Relaxed structures: MgZn5O6

In MgZn5O6, one O atom in 18 (site 2 of 6) was replaced by N, F or S. All runs used one cell of 36 atoms, in which the atoms and the lattice relaxed.

F substituting for O (site 2 of 6) in MgZn5O6 (P3m1), 1 in 18, relaxed in PBE:
{"group": "P31m", "cell": {"a": 5.718, "c": 15.93}, "sites": [["F", "1a", 0, 0, 0.8726], ["Mg", "3c", 0, 0.6676, 0.5001], ["O", "1a", 0, 0, 0.2065], ["O", "1a", 0, 0, 0.538], ["O", "2b", "1/3", "2/3", 0.2083], ["O", "2b", "1/3", "2/3", 0.5365], ["O", "2b", "1/3", "2/3", 0.8746], ["O", "3c", 0, 0.6651, 0.0414], ["O", "3c", 0, 0.6663, 0.7041], ["O", "3c", 0, 0.6675, 0.3747], ["Zn", "1a", 0, 0, 0.0155], ["Zn", "1a", 0, 0, 0.3334], ["Zn", "1a", 0, 0, 0.6637], ["Zn", "2b", "1/3", "2/3", 0.0025], ["Zn", "2b", "1/3", "2/3", 0.3348], ["Zn", "2b", "1/3", "2/3", 0.6614], ["Zn", "3c", 0, 0.6366, 0.8273], ["Zn", "3c", 0, 0.664, 0.1698]]}

S substituting for O (site 2 of 6) in MgZn5O6 (P3m1), 1 in 18, relaxed in PBE:
{"group": "P31m", "cell": {"a": 5.744, "c": 15.95}, "sites": [["Mg", "3c", 0, 0.6694, 0.5003], ["O", "1a", 0, 0, 0.2069], ["O", "1a", 0, 0, 0.5392], ["O", "2b", "1/3", "2/3", 0.2109], ["O", "2b", "1/3", "2/3", 0.5339], ["O", "2b", "1/3", "2/3", 0.8736], ["O", "3c", 0, 0.6593, 0.6996], ["O", "3c", 0, 0.6594, 0.0454], ["O", "3c", 0, 0.6689, 0.3749], ["S", "1a", 0, 0, 0.873], ["Zn", "1a", 0, 0, 0.017], ["Zn", "1a", 0, 0, 0.3332], ["Zn", "1a", 0, 0, 0.6663], ["Zn", "2b", "1/3", "2/3", 0.0017], ["Zn", "2b", "1/3", "2/3", 0.3366], ["Zn", "2b", "1/3", "2/3", 0.6585], ["Zn", "3c", 0, 0.6283, 0.8257], ["Zn", "3c", 0, 0.6618, 0.1714]]}
